Computed properties of HfV2B6 (R-3m)

This crystal was derived from HfB2 (P6/mmm) by replacing 66.7% of the Hf by V in an ordered pattern.

The geometry is from PBEsol (VASP, 520 eV cutoff) under symmetry constraints. Values from the machine-learned potential PET-OMAD-S follow a separate relaxation.

Computing times, on virtual CPUs of a shared server
Method | k-points | One run
PBEsol (VASP) | 7×7×7 | 65 s on 1 CPU
TPSS (VASP) | 7×7×7 | 4.9 min on 1 CPU
PET-OMAD-S | n/a | under 1 s on 1 CPU
One run is the wall time to compute the 9-atom cell from scratch, at fixed geometry with those k-points, plus any analysis of its bands, orbitals and charges, which differs between methods.

The thermal expansion is from quasi-harmonic theory to first order, for the perfect crystal. Against 85 measured crystals, PBEsol's mean coefficient was typically 8% off in insulators and 12% in metals, mostly too low, and one time in ten a quarter off or more. The phonons were computed in supercells, with k-meshes of their own and a smearing of 0.3 eV. The learned potential's expansion is only a rough guide: typically 10% off PBEsol's, and at times a third or more. A metal's electrons add a small part, which the learned potential leaves out. The heat capacity is that of harmonic phonons and any free electrons at the static lattice, with the work of expansion. Against 97 measured crystals, PBEsol's heat capacity was typically 1.5% off, and one time in ten 5% or more.

Method | Formation energy (eV/atom) | Volume per atom (Å³) | Mean linear thermal expansion coefficient at 300 K (10⁻⁶/K) | Heat capacity at constant pressure at 300 K (J/(K·mol of atoms))
PBEsol | −0.817 | 8.44 | 5.72 | 15.9
PET-OMAD-S | −0.821 | 8.42 | 6.33 | 15.7

It has no band gap in PBEsol, and the states at the Fermi level are mainly V d.

At 0 K, PBEsol finds no imaginary vibration at the zone centre. Its PBEsol energy of mixing from HfB2 and VB2 in the P6/mmm structure is +79 meV/atom.

data_HfV2B6
_symmetry_space_group_name_H-M 'R-3m'
_symmetry_Int_Tables_number 166
_cell_length_a 5.251
_cell_length_b 5.251
_cell_length_c 9.546
_cell_angle_alpha 90
_cell_angle_beta 90
_cell_angle_gamma 120
loop_
_atom_site_label
_atom_site_fract_x
_atom_site_fract_y
_atom_site_fract_z
B1 0 0.3297 0.5
Hf1 0 0 0
V1 0 0 0.3307